Tetragonal Tl2BC2 from first principles

Tl2BC2 was derived from Ga2BC2 (I4/mmm; itself made from Sc2BC2 by substitution) by replacing Ga by Tl.

How was it computed?
The DFT code relaxed the cell in PBEsol, with the DFT code's soft PAW datasets, plane waves to 420 eV, Gaussian smearing of 0.1 eV. A copy was also relaxed with r2SCAN+SOC and the machine-learned potential PET-MAD-S 1.6.

Computing times, on virtual CPUs of a shared Intel Xeon (Granite Rapids) server
Method | k-points | One run
PBEsol | 11×11×11 | 29 s on 1 CPU
r2SCAN+SOC | 11×11×11 | 92 s on 4 CPUs
PET-MAD-S 1.6 | n/a | under 1 s on 1 CPU
One run is the wall time to compute the 5-atom cell from scratch, at fixed geometry with those k-points, plus any analysis of its bands, orbitals and charges, which differs between methods.

A machine-learned potential finds that this structure, once disturbed, distorts and gains at least 51 meV per atom. The density of states is a broadened average over interpolated bands, and can be 20% or more from the value at the Fermi level itself. PBEsol: This metal's shear constants change too much with the k-mesh or smearing to give. The formation energy's elemental references include diamond-cubic C.

What does the calculation predict?
Formation energy (eV/atom): PBEsol gives 1.180, r2SCAN+SOC gives 1.138, PET-MAD-S 1.6 gives 1.118
Volume per atom (Å³): PBEsol gives 14.94, r2SCAN+SOC gives 15.27, PET-MAD-S 1.6 gives 15.42
Bulk modulus (GPa): PBEsol gives 82, PET-MAD-S 1.6 gives 62
Density of states at E_F (states/eV per atom): PBEsol gives 0.28, r2SCAN+SOC gives 0.28

It has no band gap in PBEsol, and the states at the Fermi level are mainly C p and Tl s.

What is known of its stability?
At 0 K, PBEsol finds no imaginary vibration at the zone centre, though PET-MAD-S 1.6 finds it unstable, with imaginary vibration in a supercell of 40 atoms (down to 205i cm⁻¹). In PBEsol it is unstable against its elements.

Where are the atoms?
data_Tl2BC2
_symmetry_space_group_name_H-M 'I4/mmm'
_symmetry_Int_Tables_number 139
_cell_length_a 3.658
_cell_length_b 3.658
_cell_length_c 11.164
_cell_angle_alpha 90
_cell_angle_beta 90
_cell_angle_gamma 90
loop_
_atom_site_label
_atom_site_fract_x
_atom_site_fract_y
_atom_site_fract_z
B1 0 0 0
C1 0 0 0.1304
Tl1 0 0 0.3534